Relaxed structures: Hf2CrN3

Biaxial strain was applied to Hf2CrN3 in the (001) plane. Positive strain is tensile. Indices refer to the conventional cell of the ordered crystal (Immm). On the cubic axes of the simpler crystal in which Cr and Hf aren't told apart, (001) is of the type {110}. The atoms and the rest of the lattice relaxed, so that the only stress is the imposed one.

Hf2CrN3 (Immm), spin-polarized, relaxed in HSE06:
{"group": "Immm", "cell": {"a": 3.121, "b": 4.497, "c": 9.375}, "sites": [["Cr", "2c", 0, 0, 0.5], ["Hf", "4i", 0, 0, 0.1609], ["N", "2b", 0, 0.5, 0.5], ["N", "4j", 0, 0.5, 0.1617]]}

Hf2CrN3 (Immm), -1.5% biaxial strain in the (001) plane, spin-polarized, relaxed in r2SCAN:
{"group": "Immm", "cell": {"a": 3.078, "b": 4.413, "c": 9.467}, "sites": [["Cr", "2c", 0, 0, 0.5], ["Hf", "4i", 0, 0, 0.1601], ["N", "2b", 0, 0.5, 0.5], ["N", "4j", 0, 0.5, 0.1615]]}

Hf2CrN3 (Immm), -1.5% biaxial strain in the (001) plane, spin-polarized, relaxed in PBEsol:
{"group": "Immm", "cell": {"a": 3.067, "b": 4.367, "c": 9.317}, "sites": [["Cr", "2c", 0, 0, 0.5], ["Hf", "4i", 0, 0, 0.1616], ["N", "2b", 0, 0.5, 0.5], ["N", "4j", 0, 0.5, 0.1604]]}

Hf2CrN3 (Immm), -1.5% biaxial strain in the (001) plane, spin-polarized, relaxed in HSE06:
{"group": "Immm", "cell": {"a": 3.074, "b": 4.43, "c": 9.466}, "sites": [["Cr", "2c", 0, 0, 0.5], ["Hf", "4i", 0, 0, 0.1603], ["N", "2b", 0, 0.5, 0.5], ["N", "4j", 0, 0.5, 0.1616]]}

Hf2CrN3 (Immm), -0.75% biaxial strain in the (001) plane, spin-polarized, relaxed in r2SCAN:
{"group": "Immm", "cell": {"a": 3.102, "b": 4.446, "c": 9.413}, "sites": [["Cr", "2c", 0, 0, 0.5], ["Hf", "4i", 0, 0, 0.1605], ["N", "2b", 0, 0.5, 0.5], ["N", "4j", 0, 0.5, 0.1615]]}

Hf2CrN3 (Immm), -0.75% biaxial strain in the (001) plane, spin-polarized, relaxed in PBEsol:
{"group": "Immm", "cell": {"a": 3.091, "b": 4.401, "c": 9.261}, "sites": [["Cr", "2c", 0, 0, 0.5], ["Hf", "4i", 0, 0, 0.1621], ["N", "2b", 0, 0.5, 0.5], ["N", "4j", 0, 0.5, 0.1602]]}

Hf2CrN3 (Immm), -0.75% biaxial strain in the (001) plane, spin-polarized, relaxed in HSE06:
{"group": "Immm", "cell": {"a": 3.098, "b": 4.464, "c": 9.419}, "sites": [["Cr", "2c", 0, 0, 0.5], ["Hf", "4i", 0, 0, 0.1606], ["N", "2b", 0, 0.5, 0.5], ["N", "4j", 0, 0.5, 0.1616]]}

Hf2CrN3 (Immm), +0.75% biaxial strain in the (001) plane, spin-polarized, relaxed in r2SCAN:
{"group": "Immm", "cell": {"a": 3.148, "b": 4.514, "c": 9.313}, "sites": [["Cr", "2c", 0, 0, 0.5], ["Hf", "4i", 0, 0, 0.1614], ["N", "2b", 0, 0.5, 0.5], ["N", "4j", 0, 0.5, 0.1617]]}

Hf2CrN3 (Immm), +0.75% biaxial strain in the (001) plane, spin-polarized, relaxed in PBEsol:
{"group": "Immm", "cell": {"a": 3.137, "b": 4.467, "c": 9.154}, "sites": [["Cr", "2c", 0, 0, 0.5], ["Hf", "4i", 0, 0, 0.1632], ["N", "2b", 0, 0.5, 0.5], ["N", "4j", 0, 0.5, 0.16]]}

Hf2CrN3 (Immm), +0.75% biaxial strain in the (001) plane, spin-polarized, relaxed in HSE06:
{"group": "Immm", "cell": {"a": 3.145, "b": 4.532, "c": 9.332}, "sites": [["Cr", "2c", 0, 0, 0.5], ["Hf", "4i", 0, 0, 0.1612], ["N", "2b", 0, 0.5, 0.5], ["N", "4j", 0, 0.5, 0.1618]]}

Hf2CrN3 (Immm), +1.5% biaxial strain in the (001) plane, spin-polarized, relaxed in r2SCAN:
{"group": "Immm", "cell": {"a": 3.172, "b": 4.547, "c": 9.268}, "sites": [["Cr", "2c", 0, 0, 0.5], ["Hf", "4i", 0, 0, 0.1618], ["N", "2b", 0, 0.5, 0.5], ["N", "4j", 0, 0.5, 0.1619]]}

Hf2CrN3 (Immm), +1.5% biaxial strain in the (001) plane, spin-polarized, relaxed in PBEsol:
{"group": "Immm", "cell": {"a": 3.161, "b": 4.5, "c": 9.104}, "sites": [["Cr", "2c", 0, 0, 0.5], ["Hf", "4i", 0, 0, 0.1638], ["N", "2b", 0, 0.5, 0.5], ["N", "4j", 0, 0.5, 0.16]]}

Hf2CrN3 (Immm), +1.5% biaxial strain in the (001) plane, spin-polarized, relaxed in HSE06:
{"group": "Immm", "cell": {"a": 3.168, "b": 4.565, "c": 9.297}, "sites": [["Cr", "2c", 0, 0, 0.5], ["Hf", "4i", 0, 0, 0.1613], ["N", "2b", 0, 0.5, 0.5], ["N", "4j", 0, 0.5, 0.1624]]}

Hf2CrN3 (Immm), +1.5% biaxial strain in the (001) plane, other dimensions held, spin-polarized, relaxed in r2SCAN:
{"group": "Immm", "cell": {"a": 3.172, "b": 4.547, "c": 9.361}, "sites": [["Cr", "2c", 0, 0, 0.5], ["Hf", "4i", 0, 0, 0.1611], ["N", "2b", 0, 0.5, 0.5], ["N", "4j", 0, 0.5, 0.1624]]}

Hf2CrN3 (Immm), +1.5% biaxial strain in the (001) plane, other dimensions held, spin-polarized, relaxed in PBEsol:
{"group": "Immm", "cell": {"a": 3.161, "b": 4.5, "c": 9.206}, "sites": [["Cr", "2c", 0, 0, 0.5], ["Hf", "4i", 0, 0, 0.163], ["N", "2b", 0, 0.5, 0.5], ["N", "4j", 0, 0.5, 0.1606]]}

Hf2CrN3 (Immm), +1.5% biaxial strain in the (001) plane, other dimensions held, spin-polarized, relaxed in HSE06:
{"group": "Immm", "cell": {"a": 3.168, "b": 4.565, "c": 9.373}, "sites": [["Cr", "2c", 0, 0, 0.5], ["Hf", "4i", 0, 0, 0.1608], ["N", "2b", 0, 0.5, 0.5], ["N", "4j", 0, 0.5, 0.1641]]}
